Relaxed structures: In3GaP4

In In3GaP4, every Ga atom was replaced by B or Au. Each began in the structure of In3GaP4, and the atoms and the lattice relaxed within its symmetry.

In3AuP4 (Pmmm), held on the lattice of In3GaP4, relaxed in PBEsol (VASP):
{"group": "Pmmm", "cell": {"a": 3.787, "b": 3.805, "c": 11.067}, "sites": [["Au", "1a", 0, 0, 0], ["In", "1c", 0, 0, 0.5], ["In", "2r", 0, 0.5, 0.2718], ["P", "1f", 0.5, 0.5, 0], ["P", "1h", 0.5, 0.5, 0.5], ["P", "2s", 0.5, 0, 0.1595]]}
